Relaxed structures: HfSiO4

In HfSiO4 at 3 GPa, every Hf atom was replaced by Ge, Zr or Sn. Each began in the structure of HfSiO4, and the atoms and the lattice relaxed at 3 GPa within its symmetry.

SnSiO4 (Cmmm), at 3 GPa, relaxed in PBEsol (Quantum ESPRESSO):
{"group": "Cmmm", "cell": {"a": 6.246, "b": 6.401, "c": 2.946}, "sites": [["O", "4g", 0.2202, 0, 0], ["O", "4j", 0, 0.3231, 0.5], ["Si", "2b", 0, 0.5, 0], ["Sn", "2d", 0, 0, 0.5]]}
